Computed properties of TaNbMoC2 (R3m)

TaNbMoC2 was modelled from TaVMoC2 (R3m; itself made from Ta2VC2 by substitution) by replacing V by Nb.

PBEsol: plane-wave DFT, gave the structure
PET-OMat-S: machine-learned potential, relaxed for itself

Computing times, on virtual CPUs of a shared Intel Xeon (Granite Rapids) server
Method | k-points | One run
PBEsol | 15×15×15 | 3.2 min on 1 CPU
r2SCAN | 15×15×15 | 2.5 min on 1 CPU
PET-OMat-S | n/a | under 1 s on 1 CPU
One run is the wall time to compute the 5-atom cell from scratch, at fixed geometry with those k-points, plus any analysis of its bands, orbitals and charges, which differs between methods.

The formation energy's elemental references include diamond-cubic C. The plasma energy is the unscreened one, from the bands' slopes on the Fermi surface, which was sampled on a fine grid of its own, and not on the k-mesh. It is not the plasmon's energy, which is shifted by transitions between bands. Among metals that have been measured, Drude fits to optical data mostly come within 10% of such values for simple and noble metals. They are up to about 40% lower for transition metals and their compounds, and lower still for strongly correlated ones. The mean over directions is a root mean square. Spin-orbit coupling can matter with Ta: in tests on metals with 5d elements, it lowered the plasma energy by 5% typically and 17% at most. The resistivity is only the part that phonons cause in a perfect, ordered crystal, by the Boltzmann equation with harmonic phonons and no thermal expansion. In tests, half of 39 compounds measured 1.2 to 2 times PBEsol's, in part from their defects. A third measured more, carbides often several times as much, and a few somewhat less. Spin-orbit coupling is left out, and can matter with Ta: in tests with Ta, W, Re, Ir and Pt, leaving it out put the resistivity 4 to 36% low. The mean over directions is the inverse of the mean conductivity, and is near a polycrystal's value.

Trigonal, R3m (No. 160, hexagonal axes), with a = 3.095 Å, c = 21.987 Å
C 3a (0, 0, 0.3954), 3a (0, 0, 0.6069)
Nb 3a (0, 0, 0.0006)
Mo 3a (0, 0, 0.7784)
Ta 3a (0, 0, 0.2187)

At 0 K, PBEsol finds no imaginary vibration in a supercell of 135 atoms.

Property | PBEsol | PET-OMat-S
Formation energy (eV/atom) | −0.499 | −0.460
Volume per atom (Å³) | 12.16 | 12.55
Resistivity from phonons at 300 K (mean over directions), in μΩ cm | 23.5 | n/a
Drude plasma energy (mean over directions), in eV | 5.64 | n/a

It has no band gap in PBEsol, and the states at the Fermi level are mainly Mo d and Ta d.